Relaxed structures: CoNiSi4

Biaxial strain was applied to CoNiSi4 in the (0001) plane. Positive strain is tensile. Indices refer to the conventional cell of the ordered crystal (R-3m). On the cubic axes of the simpler crystal in which Co and Ni aren't told apart, (0001) is of the type {111}. The atoms and the rest of the lattice relaxed, so that the only stress is the imposed one.

CoNiSi4 (R-3m), -2% biaxial strain in the (0001) plane, relaxed in r2SCAN (VASP):
{"group": "R-3m", "cell": {"a": 3.692, "c": 18.731}, "sites": [["Co", "3b", 0, 0, 0.5], ["Ni", "3a", 0, 0, 0], ["Si", "6c", 0, 0, 0.1254], ["Si", "6c", 0, 0, 0.3782]]}

CoNiSi4 (R-3m), -2% biaxial strain in the (0001) plane, relaxed in PBEsol (VASP):
{"group": "R-3m", "cell": {"a": 3.693, "c": 18.754}, "sites": [["Co", "3b", 0, 0, 0.5], ["Ni", "3a", 0, 0, 0], ["Si", "6c", 0, 0, 0.1255], ["Si", "6c", 0, 0, 0.3782]]}

CoNiSi4 (R-3m), -2% biaxial strain in the (0001) plane, relaxed in LDA (CP2K):
{"group": "R-3m", "cell": {"a": 3.662, "c": 18.604}, "sites": [["Co", "3b", 0, 0, 0.5], ["Ni", "3a", 0, 0, 0], ["Si", "6c", 0, 0, 0.1254], ["Si", "6c", 0, 0, 0.3782]]}

CoNiSi4 (R-3m), -1% biaxial strain in the (0001) plane, relaxed in r2SCAN (VASP):
{"group": "R-3m", "cell": {"a": 3.73, "c": 18.607}, "sites": [["Co", "3b", 0, 0, 0.5], ["Ni", "3a", 0, 0, 0], ["Si", "6c", 0, 0, 0.1261], ["Si", "6c", 0, 0, 0.3776]]}

CoNiSi4 (R-3m), -1% biaxial strain in the (0001) plane, relaxed in PBEsol (VASP):
{"group": "R-3m", "cell": {"a": 3.731, "c": 18.621}, "sites": [["Co", "3b", 0, 0, 0.5], ["Ni", "3a", 0, 0, 0], ["Si", "6c", 0, 0, 0.1262], ["Si", "6c", 0, 0, 0.3776]]}

CoNiSi4 (R-3m), -1% biaxial strain in the (0001) plane, relaxed in LDA (CP2K):
{"group": "R-3m", "cell": {"a": 3.699, "c": 18.47}, "sites": [["Co", "3b", 0, 0, 0.5], ["Ni", "3a", 0, 0, 0], ["Si", "6c", 0, 0, 0.1261], ["Si", "6c", 0, 0, 0.3776]]}

CoNiSi4 (R-3m), +1% biaxial strain in the (0001) plane, relaxed in r2SCAN (VASP):
{"group": "R-3m", "cell": {"a": 3.805, "c": 18.39}, "sites": [["Co", "3b", 0, 0, 0.5], ["Ni", "3a", 0, 0, 0], ["Si", "6c", 0, 0, 0.1274], ["Si", "6c", 0, 0, 0.3764]]}

CoNiSi4 (R-3m), +1% biaxial strain in the (0001) plane, relaxed in PBEsol (VASP):
{"group": "R-3m", "cell": {"a": 3.806, "c": 18.392}, "sites": [["Co", "3b", 0, 0, 0.5], ["Ni", "3a", 0, 0, 0], ["Si", "6c", 0, 0, 0.1274], ["Si", "6c", 0, 0, 0.3764]]}

CoNiSi4 (R-3m), +1% biaxial strain in the (0001) plane, relaxed in LDA (CP2K):
{"group": "R-3m", "cell": {"a": 3.774, "c": 18.24}, "sites": [["Co", "3b", 0, 0, 0.5], ["Ni", "3a", 0, 0, 0], ["Si", "6c", 0, 0, 0.1274], ["Si", "6c", 0, 0, 0.3764]]}

CoNiSi4 (R-3m), +2% biaxial strain in the (0001) plane, relaxed in r2SCAN (VASP):
{"group": "R-3m", "cell": {"a": 3.843, "c": 18.288}, "sites": [["Co", "3b", 0, 0, 0.5], ["Ni", "3a", 0, 0, 0], ["Si", "6c", 0, 0, 0.1281], ["Si", "6c", 0, 0, 0.3758]]}

CoNiSi4 (R-3m), +2% biaxial strain in the (0001) plane, relaxed in PBEsol (VASP):
{"group": "R-3m", "cell": {"a": 3.844, "c": 18.284}, "sites": [["Co", "3b", 0, 0, 0.5], ["Ni", "3a", 0, 0, 0], ["Si", "6c", 0, 0, 0.1281], ["Si", "6c", 0, 0, 0.3758]]}

CoNiSi4 (R-3m), +2% biaxial strain in the (0001) plane, relaxed in LDA (CP2K):
{"group": "R-3m", "cell": {"a": 3.811, "c": 18.133}, "sites": [["Co", "3b", 0, 0, 0.5], ["Ni", "3a", 0, 0, 0], ["Si", "6c", 0, 0, 0.128], ["Si", "6c", 0, 0, 0.3758]]}

CoNiSi4 (R-3m), +2% biaxial strain in the (0001) plane, other dimensions held, relaxed in r2SCAN (VASP):
{"group": "R-3m", "cell": {"a": 3.843, "c": 18.5}, "sites": [["Co", "3b", 0, 0, 0.5], ["Ni", "3a", 0, 0, 0], ["Si", "6c", 0, 0, 0.1276], ["Si", "6c", 0, 0, 0.3763]]}

CoNiSi4 (R-3m), +2% biaxial strain in the (0001) plane, other dimensions held, relaxed in PBEsol (VASP):
{"group": "R-3m", "cell": {"a": 3.844, "c": 18.506}, "sites": [["Co", "3b", 0, 0, 0.5], ["Ni", "3a", 0, 0, 0], ["Si", "6c", 0, 0, 0.1276], ["Si", "6c", 0, 0, 0.3763]]}

CoNiSi4 (R-3m), +2% biaxial strain in the (0001) plane, other dimensions held, relaxed in LDA (CP2K):
{"group": "R-3m", "cell": {"a": 3.811, "c": 18.355}, "sites": [["Co", "3b", 0, 0, 0.5], ["Ni", "3a", 0, 0, 0], ["Si", "6c", 0, 0, 0.1276], ["Si", "6c", 0, 0, 0.3763]]}
